Relaxed structures: SrIr2

In SrIr2, every Sr atom was replaced by Ca, Zr or La. Each began in the structure of SrIr2, and the atoms and the lattice relaxed within its symmetry.

LaIr2 (Fd-3m), held on the lattice of SrIr2, relaxed in PBEsol (VASP):
{"group": "Fd-3m", "origin": 2, "cell": {"a": 7.648}, "sites": [["Ir", "16d", 0, 0, 0.5], ["La", "8a", 0.125, 0.125, 0.125]]}
